Relaxed structures: Au2In2SnSb

In Au2In2SnSb, every Au atom was replaced by Ni, Cu or Ag. Each began in the structure of Au2In2SnSb, and the atoms and the lattice relaxed within its symmetry.

Au2In2SnSb (P-4m2), relaxed in rVV10 (VASP):
{"group": "P-4m2", "cell": {"a": 4.824, "c": 6.908}, "sites": [["Au", "2g", 0, 0.5, 0.2591], ["In", "1c", 0.5, 0.5, 0.5], ["In", "1d", 0, 0, 0.5], ["Sb", "1a", 0, 0, 0], ["Sn", "1b", 0.5, 0.5, 0]]}

Au2In2SnSb (P-4m2), relaxed in r2SCAN (our DFT code):
{"group": "P-4m2", "cell": {"a": 4.715, "c": 6.716}, "sites": [["Au", "2g", 0, 0.5, 0.2604], ["In", "1c", 0.5, 0.5, 0.5], ["In", "1d", 0, 0, 0.5], ["Sb", "1a", 0, 0, 0], ["Sn", "1b", 0.5, 0.5, 0]]}

Au2In2SnSb (P-4m2), relaxed in TM (VASP):
{"group": "P-4m2", "cell": {"a": 4.675, "c": 6.636}, "sites": [["Au", "2g", 0, 0.5, 0.2568], ["In", "1c", 0.5, 0.5, 0.5], ["In", "1d", 0, 0, 0.5], ["Sb", "1a", 0, 0, 0], ["Sn", "1b", 0.5, 0.5, 0]]}

Au2In2SnSb (P-4m2), relaxed in HISS (our DFT code):
{"group": "P-4m2", "cell": {"a": 4.725, "c": 6.588}, "sites": [["Au", "2g", 0, 0.5, 0.2562], ["In", "1c", 0.5, 0.5, 0.5], ["In", "1d", 0, 0, 0.5], ["Sb", "1a", 0, 0, 0], ["Sn", "1b", 0.5, 0.5, 0]]}

Au2In2SnSb (P-4m2), relaxed in HSE06 (our DFT code):
{"group": "P-4m2", "cell": {"a": 4.745, "c": 6.616}, "sites": [["Au", "2g", 0, 0.5, 0.2561], ["In", "1c", 0.5, 0.5, 0.5], ["In", "1d", 0, 0, 0.5], ["Sb", "1a", 0, 0, 0], ["Sn", "1b", 0.5, 0.5, 0]]}

Ni2In2SnSb (P-4m2), relaxed in rVV10 (VASP):
{"group": "P-4m2", "cell": {"a": 4.495, "c": 6.346}, "sites": [["In", "1c", 0.5, 0.5, 0.5], ["In", "1d", 0, 0, 0.5], ["Ni", "2g", 0, 0.5, 0.2408], ["Sb", "1a", 0, 0, 0], ["Sn", "1b", 0.5, 0.5, 0]]}

Ni2In2SnSb (P-4m2), relaxed in r2SCAN (our DFT code):
{"group": "P-4m2", "cell": {"a": 4.391, "c": 6.199}, "sites": [["In", "1c", 0.5, 0.5, 0.5], ["In", "1d", 0, 0, 0.5], ["Ni", "2g", 0, 0.5, 0.2385], ["Sb", "1a", 0, 0, 0], ["Sn", "1b", 0.5, 0.5, 0]]}

Ni2In2SnSb (P-4m2), relaxed in HISS (our DFT code):
{"group": "P-4m2", "cell": {"a": 4.357, "c": 6.152}, "sites": [["In", "1c", 0.5, 0.5, 0.5], ["In", "1d", 0, 0, 0.5], ["Ni", "2g", 0, 0.5, 0.2373], ["Sb", "1a", 0, 0, 0], ["Sn", "1b", 0.5, 0.5, 0]]}

Ni2In2SnSb (P-4m2), relaxed in HSE06 (our DFT code):
{"group": "P-4m2", "cell": {"a": 4.385, "c": 6.19}, "sites": [["In", "1c", 0.5, 0.5, 0.5], ["In", "1d", 0, 0, 0.5], ["Ni", "2g", 0, 0.5, 0.2379], ["Sb", "1a", 0, 0, 0], ["Sn", "1b", 0.5, 0.5, 0]]}

Cu2In2SnSb (P-4m2), relaxed in rVV10 (VASP):
{"group": "P-4m2", "cell": {"a": 4.636, "c": 6.529}, "sites": [["Cu", "2g", 0, 0.5, 0.2498], ["In", "1c", 0.5, 0.5, 0.5], ["In", "1d", 0, 0, 0.5], ["Sb", "1a", 0, 0, 0], ["Sn", "1b", 0.5, 0.5, 0]]}

Cu2In2SnSb (P-4m2), relaxed in r2SCAN (our DFT code):
{"group": "P-4m2", "cell": {"a": 4.535, "c": 6.361}, "sites": [["Cu", "2g", 0, 0.5, 0.2486], ["In", "1c", 0.5, 0.5, 0.5], ["In", "1d", 0, 0, 0.5], ["Sb", "1a", 0, 0, 0], ["Sn", "1b", 0.5, 0.5, 0]]}

Cu2In2SnSb (P-4m2), relaxed in TM (VASP):
{"group": "P-4m2", "cell": {"a": 4.483, "c": 6.283}, "sites": [["Cu", "2g", 0, 0.5, 0.2452], ["In", "1c", 0.5, 0.5, 0.5], ["In", "1d", 0, 0, 0.5], ["Sb", "1a", 0, 0, 0], ["Sn", "1b", 0.5, 0.5, 0]]}

Cu2In2SnSb (P-4m2), relaxed in HISS (our DFT code):
{"group": "P-4m2", "cell": {"a": 4.555, "c": 6.321}, "sites": [["Cu", "2g", 0, 0.5, 0.2479], ["In", "1c", 0.5, 0.5, 0.5], ["In", "1d", 0, 0, 0.5], ["Sb", "1a", 0, 0, 0], ["Sn", "1b", 0.5, 0.5, 0]]}

Cu2In2SnSb (P-4m2), relaxed in HSE06 (our DFT code):
{"group": "P-4m2", "cell": {"a": 4.573, "c": 6.348}, "sites": [["Cu", "2g", 0, 0.5, 0.2475], ["In", "1c", 0.5, 0.5, 0.5], ["In", "1d", 0, 0, 0.5], ["Sb", "1a", 0, 0, 0], ["Sn", "1b", 0.5, 0.5, 0]]}

Ag2In2SnSb (P-4m2), relaxed in rVV10 (VASP):
{"group": "P-4m2", "cell": {"a": 4.842, "c": 6.864}, "sites": [["Ag", "2g", 0, 0.5, 0.2547], ["In", "1c", 0.5, 0.5, 0.5], ["In", "1d", 0, 0, 0.5], ["Sb", "1a", 0, 0, 0], ["Sn", "1b", 0.5, 0.5, 0]]}

Ag2In2SnSb (P-4m2), relaxed in r2SCAN (our DFT code):
{"group": "P-4m2", "cell": {"a": 4.752, "c": 6.677}, "sites": [["Ag", "2g", 0, 0.5, 0.256], ["In", "1c", 0.5, 0.5, 0.5], ["In", "1d", 0, 0, 0.5], ["Sb", "1a", 0, 0, 0], ["Sn", "1b", 0.5, 0.5, 0]]}

Ag2In2SnSb (P-4m2), relaxed in HISS (our DFT code):
{"group": "P-4m2", "cell": {"a": 4.787, "c": 6.555}, "sites": [["Ag", "2g", 0, 0.5, 0.2537], ["In", "1c", 0.5, 0.5, 0.5], ["In", "1d", 0, 0, 0.5], ["Sb", "1a", 0, 0, 0], ["Sn", "1b", 0.5, 0.5, 0]]}

Ag2In2SnSb (P-4m2), relaxed in HSE06 (our DFT code):
{"group": "P-4m2", "cell": {"a": 4.796, "c": 6.589}, "sites": [["Ag", "2g", 0, 0.5, 0.2532], ["In", "1c", 0.5, 0.5, 0.5], ["In", "1d", 0, 0, 0.5], ["Sb", "1a", 0, 0, 0], ["Sn", "1b", 0.5, 0.5, 0]]}

Ni2In2SnSb (P-4m2), held on the lattice of Au2In2SnSb, relaxed in PBEsol (our DFT code):
{"group": "P-4m2", "cell": {"a": 4.685, "c": 6.666}, "sites": [["In", "1c", 0.5, 0.5, 0.5], ["In", "1d", 0, 0, 0.5], ["Ni", "2g", 0, 0.5, 0.2234], ["Sb", "1a", 0, 0, 0], ["Sn", "1b", 0.5, 0.5, 0]]}

Ni2In2SnSb (P-4m2), held on the lattice of Au2In2SnSb, relaxed in rVV10 (VASP):
{"group": "P-4m2", "cell": {"a": 4.824, "c": 6.907}, "sites": [["In", "1c", 0.5, 0.5, 0.5], ["In", "1d", 0, 0, 0.5], ["Ni", "2g", 0, 0.5, 0.2155], ["Sb", "1a", 0, 0, 0], ["Sn", "1b", 0.5, 0.5, 0]]}

Ni2In2SnSb (P-4m2), held on the lattice of Au2In2SnSb, relaxed in r2SCAN (our DFT code):
{"group": "P-4m2", "cell": {"a": 4.716, "c": 6.715}, "sites": [["In", "1c", 0.5, 0.5, 0.5], ["In", "1d", 0, 0, 0.5], ["Ni", "2g", 0, 0.5, 0.2243], ["Sb", "1a", 0, 0, 0], ["Sn", "1b", 0.5, 0.5, 0]]}

Ni2In2SnSb (P-4m2), held on the lattice of Au2In2SnSb, relaxed in HISS (our DFT code):
{"group": "P-4m2", "cell": {"a": 4.725, "c": 6.588}, "sites": [["In", "1c", 0.5, 0.5, 0.5], ["In", "1d", 0, 0, 0.5], ["Ni", "2g", 0, 0.5, 0.2209], ["Sb", "1a", 0, 0, 0], ["Sn", "1b", 0.5, 0.5, 0]]}

Ni2In2SnSb (P-4m2), held on the lattice of Au2In2SnSb, relaxed in HSE06 (our DFT code):
{"group": "P-4m2", "cell": {"a": 4.745, "c": 6.616}, "sites": [["In", "1c", 0.5, 0.5, 0.5], ["In", "1d", 0, 0, 0.5], ["Ni", "2g", 0, 0.5, 0.2203], ["Sb", "1a", 0, 0, 0], ["Sn", "1b", 0.5, 0.5, 0]]}
